Crystal record: AgGe2AsP2 (Cc)

AgGe2AsP2 was built from CuGe2P3 (Cc) by replacing Cu by Ag, then replacing 33.3% of the P by As in an ordered pattern.

Method
Structure relaxed by r2SCAN in the program VASP. Relaxed separately: the machine-learned potential SevenNet-0.

Computing times, on virtual CPUs of a shared Intel Xeon server
Method | k-points | One run
r2SCAN (VASP) | 6×6×5 | not given
r2SCAN (GPAW) | 6×6×5 | 4.3 min on 8 CPUs
SevenNet-0 | n/a | under 1 s on 1 CPU
One run is the wall time to compute the 12-atom cell from scratch, at fixed geometry with those k-points, plus any analysis of its bands, orbitals and charges, which differs between methods.

The formation energy's elemental references include orthorhombic P. The density of states is a broadened average over interpolated bands, and can be 20% or more from the value at the Fermi level itself.

Structure
The crystal is monoclinic (Cc). Its primitive cell in extended XYZ format, in Å:
12
Lattice="3.4162 -5.9613 0.0463 3.4162 5.9613 0.0463 -2.1667 0 6.3838" pbc="T T T"
As 0.016 1.061 2.406
As -1.068 -1.061 5.598
P 2.423 -2.841 5.647
P 3.506 2.841 2.455
P 3.395 -0.952 2.416
P 2.311 0.952 5.608
Ag 1.195 -4.829 6.301
Ag 2.278 4.829 3.109
Ge 2.362 -2.909 3.241
Ge 3.446 2.909 0.049
Ge 2.259 0.978 3.22
Ge 1.175 -0.978 6.412

Properties
Formation energy (eV/atom): r2SCAN gives 0.014, SevenNet-0 gives −0.010
Volume per atom (Å³): r2SCAN gives 21.77, SevenNet-0 gives 22.79
Density of states within 0.4 eV of E_F (states/eV per atom): r2SCAN gives 0.11

It has no band gap in r2SCAN.

Stability
At 0 K, SevenNet-0 finds almost no stiffness against one strain. Its r2SCAN energy of mixing from AgGe2P3 and AgGe2As3 in the Cc structure is +17 meV/atom.